RuAgF6 (P-31c)

The starting structure is a calculated one from the Alexandria database (agm005731338).

Structure relaxed by PBEsol in our DFT code. Relaxed separately: the machine-learned potential SevenNet-0, r2SCAN (our DFT code) and the hybrid HSE06 (our DFT code).

Computing times, on virtual CPUs of a shared AMD EPYC server
Method | k-points | One run
PBEsol (our DFT code) | 6×6×3 | 31 s on 2 CPUs
r2SCAN (our DFT code) | 6×6×3 | 47 s on 1 CPU
TM (VASP) | 6×6×3 | not given
r2SCAN0 (VASP) | 3×3×2 | not given
HSE06 (our DFT code) | 3×3×2 | 81 s on 2 CPUs
SevenNet-0 | n/a | under 1 s on 1 CPU
PBEsol+DMFT (w2dynamics) | 8×8×4 | not given
One run is the wall time to compute the 16-atom cell from scratch, at fixed geometry with those k-points, plus any analysis of its bands, orbitals and charges, which differs between methods. Semilocal runs correct the energies, forces and stresses of HSE06 (our DFT code) for a coarse k-mesh, and a single run's time leaves them out. DMFT's k-points and times are for primitive cells, which can have fewer atoms, and one run covers its bands and all the iterations of its loop.

PBEsol often misses the gap of magnetic compounds like this one. Bulk RuAgF6 was computed with parallel spins. At its relaxed geometry under PBEsol, one antiparallel start ends within 15 meV per magnetic atom, so the true order is left open.

The crystal is trigonal, P-31c (No. 163), with a = 5.264 Å, c = 10.023 Å. Its sites are F 12i (0.0021, 0.2916, 0.3910); Ru 2b (0, 0, 0); Ag 2d (2/3, 1/3, 1/4). Ag has 6 F at 2.36 Å; Ru has 6 F at 1.88 Å.

Formation energy (eV/atom): PBEsol gives −1.587, SevenNet-0 gives −1.559, r2SCAN gives −1.849, HSE06 gives −1.764
Bulk modulus (GPa): PBEsol gives 12, SevenNet-0 gives 10, r2SCAN gives 17
Shear modulus (GPa): PBEsol gives 7, SevenNet-0 gives 6, r2SCAN gives 7

A sample of this composition has been made, with a cell that fits Ia-3 (Graudejus et al., 1999).

At 0 K, PBEsol finds no imaginary vibration at the zone centre.